Trigonal Hf5B4N from first principles

This crystal was derived from Hf5C4N (R-3m; itself made from HfC by substitution) by replacing C by B.

How was it computed?
VASP relaxed the cell in r2SCAN, with PBE PAW potentials (B, N, Hf_pv), a 520 eV cutoff, Gaussian smearing of 0.1 eV. A copy was also relaxed with the machine-learned potential MACE-MPA-0.

Computing times, on virtual CPUs of a shared Intel Xeon server
Method | k-points | One run
r2SCAN (VASP) | 10×10×10 | 6.3 min on 2 CPUs
revTPSS (VASP) | 10×10×10 | 8.2 min on 4 CPUs
MACE-MPA-0 | n/a | under 1 s on 1 CPU
One run is the wall time to compute the 10-atom cell from scratch, at fixed geometry with those k-points, plus any analysis of its bands, orbitals and charges, which differs between methods.

The density of states is a broadened average over interpolated bands, and can be 20% or more from the value at the Fermi level itself.

Where are the atoms?
{"space_group": "R-3m (No. 166, hexagonal axes)", "abc_angstrom": [3.34, 3.34, 41.736], "angles": [90, 90, 120], "sites": [["B", "6c", 0, 0, 0.2989], ["B", "6c", 0, 0, 0.1018], ["N", "3b", 0, 0, 0.5], ["Hf", "3a", 0, 0, 0], ["Hf", "6c", 0, 0, 0.4022], ["Hf", "6c", 0, 0, 0.1978]]}

What does the calculation predict?
Property | Method and value
Formation energy (eV/atom) | r2SCAN gives −0.825, MACE-MPA-0 gives −0.724
Volume per atom (Å³) | r2SCAN gives 13.44, MACE-MPA-0 gives 13.77
Bulk modulus (GPa) | MACE-MPA-0 gives 180
Density of states at E_F (states/eV per atom) | r2SCAN gives 0.35

It has no band gap in r2SCAN, and the states at the Fermi level are mainly Hf d and B p.

What is known of its stability?
At 0 K, MACE-MPA-0 finds no imaginary vibration in a supercell of 40 atoms.